Relaxed structures: Ba2LaCo2TaO8

One point defect at a time was put into Ba2LaCo2TaO8: O vacancy (next to 1 Ta); Co vacancy; La-on-Ba antisite. The perfect cell has 28 atoms. Its lattice was held, and the atoms relaxed.

Ba2LaCo2TaO8 (P4/mmm), spin-polarized, relaxed in r2SCAN+rVV10:
{"group": "P4/mmm", "cell": {"a": 3.993, "c": 11.773}, "sites": [["Ba", "2g", 0, 0, 0.3064], ["Co", "2h", 0.5, 0.5, 0.1542], ["La", "1a", 0, 0, 0], ["O", "2e", 0, 0.5, 0.5], ["O", "2h", 0.5, 0.5, 0.3339], ["O", "4i", 0, 0.5, 0.1327], ["Ta", "1d", 0.5, 0.5, 0.5]]}

A neutral O vacancy (next to 1 Ta) in Ba2LaCo2TaO8 (P4/mmm), 28-atom cell, spin-polarized, relaxed in PBEsol (doubtful):
27
Lattice="-3.9386 3.9386 0 -3.9386 -3.9386 0 0 -3.9386 11.7843" pbc="T T T"
La -3.939 -3.939 0.081
La -3.939 0 0.081
O -3.871 -1.969 1.644
Co -1.969 -1.969 1.631
O -1.969 -0.068 1.644
O -5.908 0.068 1.644
O -4.006 1.969 1.644
Co -5.908 -1.969 1.661
Ba -3.939 -3.939 3.531
Ba -3.939 0 3.531
O -5.908 -1.969 3.77
O -3.891 -1.969 5.649
O -5.908 0.047 5.649
O -1.969 -0.047 5.649
O -3.986 1.969 5.649
Ta -5.908 -1.969 5.726
Ta -1.969 -1.969 6.007
O -5.908 -1.969 7.638
O -1.969 -1.969 7.831
Ba -3.939 -3.939 8.369
Ba -3.939 0 8.369
O -3.947 -5.908 10.273
O -5.908 -3.947 10.273
O -1.969 -3.93 10.273
O -3.93 -1.969 10.273
Co -5.908 -1.969 10.354
Co -1.969 -1.969 10.424

A neutral Co vacancy in Ba2LaCo2TaO8 (P4/mmm), 28-atom cell, spin-polarized, relaxed in r2SCAN:
27
Lattice="-4.0053 4.0053 0 -4.0053 -4.0053 0 0 -4.0053 11.8415" pbc="T T T"
La -4.005 -4.005 0.044
La -4.005 0 0.044
Co -6.008 -2.003 1.549
O -4.2 -2.003 1.489
O -6.008 -0.195 1.489
O -2.003 0.195 1.489
O -3.81 2.003 1.489
Ba -4.005 -4.005 3.561
Ba -4.005 0 3.561
O -6.008 -2.003 4.065
O -2.003 -2.003 4.072
O -4.003 -6.008 6.013
O -6.008 -4.003 6.013
O -2.003 -4.007 6.013
Ta -6.008 -2.003 5.97
O -4.007 -2.003 6.013
Ta -2.003 -2.003 5.958
O -6.008 -2.003 7.965
O -2.003 -2.003 7.974
Ba -4.005 -4.005 8.186
Ba -4.005 0 8.186
Co -6.008 -2.003 10.014
Co -2.003 -2.003 10.043
O -3.994 -6.008 10.278
O -6.008 -3.994 10.278
O -2.003 -4.016 10.278
O -4.016 -2.003 10.278

A neutral Co vacancy in Ba2LaCo2TaO8 (P4/mmm), 28-atom cell, spin-polarized, relaxed in PBEsol:
27
Lattice="-3.9386 3.9386 0 -3.9386 -3.9386 0 0 -3.9386 11.7843" pbc="T T T"
La -3.939 -3.939 0.023
La -3.939 0 0.023
Co -5.908 -1.969 1.461
O -4.104 -1.969 1.473
O -5.908 -0.165 1.473
O -1.969 0.165 1.473
O -3.774 1.969 1.473
Ba -3.939 -3.939 3.493
Ba -3.939 0 3.493
O -5.908 -1.969 4.044
O -1.969 -1.969 4.052
Ta -5.908 -1.969 5.948
Ta -1.969 -1.969 5.941
O -3.938 -5.908 6.019
O -5.908 -3.938 6.019
O -1.969 -3.94 6.019
O -3.94 -1.969 6.019
O -5.908 -1.969 7.971
O -1.969 -1.969 7.991
Ba -3.939 -3.939 8.169
Ba -3.939 0 8.169
Co -5.908 -1.969 9.975
Co -1.969 -1.969 10.021
O -3.907 -5.908 10.208
O -1.969 -3.97 10.208
O -5.908 -3.907 10.208
O -3.97 -1.969 10.208

A neutral Co vacancy in Ba2LaCo2TaO8 (P4/mmm), 28-atom cell, spin-polarized, relaxed in r2SCAN+rVV10:
27
Lattice="-3.9933 3.9933 0 -3.9933 -3.9933 0 0 -3.9933 11.7726" pbc="T T T"
La -3.993 -3.993 0.049
La -3.993 0 0.049
Co -5.99 -1.997 1.547
O -4.182 -1.997 1.489
O -5.99 -0.188 1.489
O -1.997 0.188 1.489
O -3.805 1.997 1.489
Ba -3.993 -3.993 3.544
Ba -3.993 0 3.544
O -5.99 -1.997 4.026
O -1.997 -1.997 4.032
Ta -5.99 -1.997 5.93
Ta -1.997 -1.997 5.917
O -3.991 -5.99 5.972
O -5.99 -3.991 5.972
O -1.997 -3.995 5.972
O -3.995 -1.997 5.972
O -5.99 -1.997 7.922
O -1.997 -1.997 7.93
Ba -3.993 -3.993 8.139
Ba -3.993 0 8.139
Co -5.99 -1.997 9.961
Co -1.997 -1.997 9.991
O -3.983 -5.99 10.215
O -5.99 -3.983 10.215
O -1.997 -4.004 10.215
O -4.004 -1.997 10.215

A neutral La-on-Ba antisite in Ba2LaCo2TaO8 (P4/mmm), 28-atom cell, spin-polarized, relaxed in r2SCAN:
{"group": "I4mm", "cell": {"a": 5.664, "c": 23.683}, "sites": [["Ba", "2a", 0, 0, 0.3469], ["Ba", "2a", 0, 0, 0.6543], ["Ba", "2a", 0, 0, 0.8471], ["Co", "4b", 0, 0.5, 0.0742], ["Co", "4b", 0, 0.5, 0.4325], ["La", "2a", 0, 0, 0.1416], ["La", "2a", 0, 0, 0.5022], ["La", "2a", 0, 0, 0.9968], ["O", "4b", 0, 0.5, 0.1646], ["O", "4b", 0, 0.5, 0.3299], ["O", "8c", 0.2412, 0.2412, 0.0714], ["O", "8c", 0.2475, 0.2475, 0.4352], ["O", "8c", 0.2491, 0.2491, 0.2465], ["Ta", "4b", 0, 0.5, 0.248]]}

A neutral La-on-Ba antisite in Ba2LaCo2TaO8 (P4/mmm), 28-atom cell, spin-polarized, relaxed in PBEsol:
{"group": "I4mm", "cell": {"a": 5.57, "c": 23.569}, "sites": [["Ba", "2a", 0, 0, 0.3503], ["Ba", "2a", 0, 0, 0.653], ["Ba", "2a", 0, 0, 0.8496], ["Co", "4b", 0, 0.5, 0.0706], ["Co", "4b", 0, 0.5, 0.4407], ["La", "2a", 0, 0, 0.1436], ["La", "2a", 0, 0, 0.5038], ["La", "2a", 0, 0, 0.9997], ["O", "4b", 0, 0.5, 0.1613], ["O", "4b", 0, 0.5, 0.3281], ["O", "8c", 0.2398, 0.2398, 0.0714], ["O", "8c", 0.2475, 0.2475, 0.4367], ["O", "8c", 0.2483, 0.2483, 0.2433], ["Ta", "4b", 0, 0.5, 0.2464]]}

A neutral La-on-Ba antisite in Ba2LaCo2TaO8 (P4/mmm), 28-atom cell, spin-polarized, relaxed in r2SCAN+rVV10:
{"group": "I4mm", "cell": {"a": 5.647, "c": 23.545}, "sites": [["Ba", "2a", 0, 0, 0.3469], ["Ba", "2a", 0, 0, 0.6543], ["Ba", "2a", 0, 0, 0.8472], ["Co", "4b", 0, 0.5, 0.0737], ["Co", "4b", 0, 0.5, 0.4322], ["La", "2a", 0, 0, 0.1426], ["La", "2a", 0, 0, 0.5023], ["La", "2a", 0, 0, 0.9971], ["O", "4b", 0, 0.5, 0.1643], ["O", "4b", 0, 0.5, 0.3306], ["O", "8c", 0.2414, 0.2414, 0.0715], ["O", "8c", 0.2475, 0.2475, 0.4349], ["O", "8c", 0.2487, 0.2487, 0.2466], ["Ta", "4b", 0, 0.5, 0.2482]]}
